Relaxed structures: Al2GeS

In Al2GeS, one Ge atom in 8 was replaced by P or As. All runs used one cell of 32 atoms, in which the atoms and the lattice relaxed.

Al2GeS (I-42d), relaxed in vdW-DF3-opt1 (Quantum ESPRESSO):
{"group": "I-42d", "cell": {"a": 5.564, "c": 11.288}, "sites": [["Al", "8d", 0.2489, 0.75, 0.125], ["Ge", "4a", 0, 0, 0], ["S", "4b", 0, 0, 0.5]]}

P substituting for Ge in Al2GeS (I-42d), 1 in 8, relaxed in r2SCAN (VASP):
{"group": "I-4", "cell": {"a": 7.865, "c": 22.28}, "sites": [["Al", "8g", 0.0003, 0.748, 0.9386], ["Al", "8g", 0.0008, 0.7494, 0.1877], ["Al", "8g", 0.0011, 0.2461, 0.4358], ["Al", "8g", 0.0011, 0.7469, 0.6887], ["Ge", "2a", 0, 0, 0], ["Ge", "2b", 0, 0, 0.5], ["Ge", "2c", 0, 0.5, 0.25], ["Ge", "8g", 0.2456, 0.2514, 0.8742], ["P", "2d", 0, 0.5, 0.75], ["S", "4e", 0, 0, 0.25], ["S", "4f", 0, 0.5, 0.0028], ["S", "8g", 0.2466, 0.7474, 0.8732]]}

P substituting for Ge in Al2GeS (I-42d), 1 in 8, relaxed in PBEsol (GPAW):
{"group": "I-4", "cell": {"a": 7.886, "c": 22.291}, "sites": [["Al", "8g", 0.0007, 0.7534, 0.4354], ["Al", "8g", 0.0009, 0.2491, 0.1876], ["Al", "8g", 0.0012, 0.7476, 0.6888], ["Al", "8g", 0.0022, 0.7462, 0.9389], ["Ge", "2a", 0, 0, 0], ["Ge", "2b", 0, 0, 0.5], ["Ge", "2c", 0, 0.5, 0.25], ["Ge", "8g", 0.2452, 0.2509, 0.8744], ["P", "2d", 0, 0.5, 0.75], ["S", "4e", 0, 0, 0.25], ["S", "4f", 0, 0.5, 0.0033], ["S", "8g", 0.2461, 0.7467, 0.873]]}

P substituting for Ge in Al2GeS (I-42d), 1 in 8, relaxed in vdW-DF3-opt1 (Quantum ESPRESSO):
{"group": "I-4", "cell": {"a": 7.875, "c": 22.292}, "sites": [["Al", "8g", 0.0004, 0.7495, 0.1876], ["Al", "8g", 0.0005, 0.7478, 0.9387], ["Al", "8g", 0.0007, 0.2457, 0.4356], ["Al", "8g", 0.002, 0.7474, 0.6886], ["Ge", "2a", 0, 0, 0], ["Ge", "2b", 0, 0, 0.5], ["Ge", "2c", 0, 0.5, 0.25], ["Ge", "8g", 0.2456, 0.2507, 0.8744], ["P", "2d", 0, 0.5, 0.75], ["S", "4e", 0, 0, 0.2499], ["S", "4f", 0, 0.5, 0.0029], ["S", "8g", 0.2464, 0.7471, 0.8732]]}

As substituting for Ge in Al2GeS (I-42d), 1 in 8, spin-polarized, relaxed in r2SCAN (VASP):
{"group": "I-4", "cell": {"a": 7.85, "c": 22.518}, "sites": [["Al", "8g", 0.0002, 0.2512, 0.1874], ["Al", "8g", 0.001, 0.7492, 0.9383], ["Al", "8g", 0.0015, 0.7547, 0.6859], ["Al", "8g", 0.0016, 0.2467, 0.4365], ["As", "2d", 0, 0.5, 0.75], ["Ge", "2a", 0, 0, 0], ["Ge", "2b", 0, 0, 0.5], ["Ge", "2c", 0, 0.5, 0.25], ["Ge", "8g", 0.2464, 0.2485, 0.8749], ["S", "4e", 0, 0, 0.2501], ["S", "4f", 0, 0.5, 0.0014], ["S", "8g", 0.2482, 0.2512, 0.6261]]}

As substituting for Ge in Al2GeS (I-42d), 1 in 8, spin-polarized, relaxed in PBEsol (GPAW):
{"group": "I-4", "cell": {"a": 7.872, "c": 22.537}, "sites": [["Al", "8g", 0.0002, 0.7522, 0.4364], ["Al", "8g", 0.0016, 0.7553, 0.6861], ["Al", "8g", 0.0016, 0.2498, 0.1875], ["Al", "8g", 0.0029, 0.7474, 0.9385], ["As", "2d", 0, 0.5, 0.75], ["Ge", "2a", 0, 0, 0], ["Ge", "2b", 0, 0, 0.5], ["Ge", "2c", 0, 0.5, 0.25], ["Ge", "8g", 0.246, 0.2479, 0.8752], ["S", "4e", 0, 0, 0.25], ["S", "4f", 0, 0.5, 0.0018], ["S", "8g", 0.2478, 0.2515, 0.6262]]}
